Relaxed structures: Th2AsO2I

In Th2AsO2I, every As atom was replaced by P, Sb or Bi. Each began in the structure of Th2AsO2I, and the atoms and the lattice relaxed within its symmetry.

Th2AsO2I (P4mm), relaxed in LDA (VASP):
{"group": "P4mm", "cell": {"a": 4.029, "c": 7.503}, "sites": [["As", "1a", 0, 0, 0.3408], ["I", "1b", 0.5, 0.5, 0.6275], ["O", "2c", 0, 0.5, 0.9919], ["Th", "1a", 0, 0, 0.8531], ["Th", "1b", 0.5, 0.5, 0.1948]]}

Th2AsO2I (P4mm), relaxed in r2SCAN (our DFT code):
{"group": "P4mm", "cell": {"a": 4.081, "c": 8.252}, "sites": [["As", "1a", 0, 0, 0.306], ["I", "1b", 0.5, 0.5, 0.6395], ["O", "2c", 0, 0.5, 0.9924], ["Th", "1a", 0, 0, 0.8779], ["Th", "1b", 0.5, 0.5, 0.1917]]}

Th2PO2I (P4mm), relaxed in r2SCAN (our DFT code):
{"group": "P4mm", "cell": {"a": 4.05, "c": 8.226}, "sites": [["I", "1b", 0.5, 0.5, 0.6367], ["O", "2c", 0, 0.5, 0.9945], ["P", "1a", 0, 0, 0.2978], ["Th", "1a", 0, 0, 0.8793], ["Th", "1b", 0.5, 0.5, 0.1972]]}

Th2SbO2I (P4mm), relaxed in r2SCAN (our DFT code) (doubtful: it relaxed to a cell whose proportions differ from the given one's by over 8%):
{"group": "P4mm", "cell": {"a": 4.134, "c": 8.726}, "sites": [["I", "1b", 0.5, 0.5, 0.6583], ["O", "2c", 0, 0.5, 0.9878], ["Sb", "1a", 0, 0, 0.3176], ["Th", "1a", 0, 0, 0.8792], ["Th", "1b", 0.5, 0.5, 0.1694]]}

Th2BiO2I (P4mm), relaxed in LDA (VASP):
{"group": "P4mm", "cell": {"a": 4.138, "c": 7.553}, "sites": [["Bi", "1a", 0, 0, 0.3662], ["I", "1b", 0.5, 0.5, 0.6348], ["O", "2c", 0, 0.5, 0.9878], ["Th", "1a", 0, 0, 0.8485], ["Th", "1b", 0.5, 0.5, 0.175]]}

Th2BiO2I (P4mm), relaxed in r2SCAN (our DFT code) (doubtful: it relaxed to a cell whose proportions differ from the given one's by over 8%):
{"group": "P4mm", "cell": {"a": 4.152, "c": 8.92}, "sites": [["Bi", "1a", 0, 0, 0.3206], ["I", "1b", 0.5, 0.5, 0.6641], ["O", "2c", 0, 0.5, 0.9862], ["Th", "1a", 0, 0, 0.8811], ["Th", "1b", 0.5, 0.5, 0.1619]]}

Th2SbO2I (P4mm), held on the lattice of Th2AsO2I, relaxed in PBEsol (our DFT code):
{"group": "P4mm", "cell": {"a": 4.045, "c": 7.693}, "sites": [["I", "1b", 0.5, 0.5, 0.6306], ["O", "2c", 0, 0.5, 0.9894], ["Sb", "1a", 0, 0, 0.3657], ["Th", "1a", 0, 0, 0.8447], ["Th", "1b", 0.5, 0.5, 0.1802]]}

Th2SbO2I (P4mm), held on the lattice of Th2AsO2I, relaxed in r2SCAN (our DFT code):
{"group": "P4mm", "cell": {"a": 4.081, "c": 8.248}, "sites": [["I", "1b", 0.5, 0.5, 0.6445], ["O", "2c", 0, 0.5, 0.9875], ["Sb", "1a", 0, 0, 0.3403], ["Th", "1a", 0, 0, 0.8635], ["Th", "1b", 0.5, 0.5, 0.1768]]}
